Crystal record: Pt5Cd (Cmmm)

Pt5Cd was modelled from Pd5Au (Cmmm) by replacing Pd by Pt, then replacing Au by Cd.

We optimised the atoms and lattice with plane-wave r2SCAN in VASP, keeping the symmetry. We then ran the hybrid HSE06 (VASP) on the result. For comparison we relaxed it with PBEsol (GPAW) and the machine-learned potential SevenNet-l3i5.

Computing times, on virtual CPUs of a shared AMD EPYC server
Method | k-points | One run
r2SCAN (VASP) | 10×10×9 | not given
PBEsol (GPAW) | 10×10×9 | 2.1 min on 8 CPUs
TM (VASP) | 10×10×9 | not given
LAK (VASP) | 10×10×9 | not given
HSE06 (VASP) | 8×8×8 | not given
SevenNet-l3i5 | n/a | under 1 s on 1 CPU
One run is the wall time to compute the 6-atom cell from scratch, at fixed geometry with those k-points, plus any analysis of its bands, orbitals and charges, which differs between methods. HSE06 (VASP) takes its exact exchange from every second k-point along each axis.

Optical values are for the mean permittivity over polarisations, from direct transitions, broadened by 0.1 eV or more, and lack excitons, local fields and phonons. They have a k-mesh of their own (16×16×14), which can leave them a few per cent off. Free electrons have Gaussian fillings of 0.2 eV here, and an assumed damping of 0.1 eV. In tests on known metals, the reflectance of orange or red light was typically 5 points off, but up to 30 in coloured ones such as copper and gold. In tests on known crystals, the index and extinction at 193 nm were typically 0.1 off, and at times 0.6. HSE06 tends to make a metal's bands too wide and its moments too large, so a GGA is often nearer to measurement. The density of states is a broadened average over interpolated bands, and can be 20% or more from the value at the Fermi level itself.

The crystal is orthorhombic, Cmmm (No. 65), with a = 4.015 Å, b = 12.040 Å, c = 3.936 Å. Its sites are Pt 2a (0, 0, 0), 4i (0, 0.3289, 0), 4j (0, 0.1653, 1/2); Cd 2c (0, 1/2, 1/2).

Formation energy (eV/atom): r2SCAN gives −0.162, PBEsol gives −0.137, SevenNet-l3i5 gives −0.115
Volume per atom (Å³): r2SCAN gives 15.85, PBEsol gives 15.49, SevenNet-l3i5 gives 16.25
Reflectance at 589 nm (%): r2SCAN gives 71.7, PBEsol gives 70.1
Refractive index at 589 nm: r2SCAN gives 2.35, PBEsol gives 2.21
Extinction coefficient at 193 nm: r2SCAN gives 1.58, PBEsol gives 1.61
Bulk modulus (GPa): SevenNet-l3i5 gives 213
Density of states at E_F (states/eV per atom): r2SCAN gives 0.88, HSE06 gives 0.63, PBEsol gives 0.95

It has no band gap in r2SCAN, and the states at the Fermi level are mainly Pt d. It has none in HSE06 either.

At 0 K, SevenNet-l3i5 finds no imaginary vibration in a supercell of 48 atoms.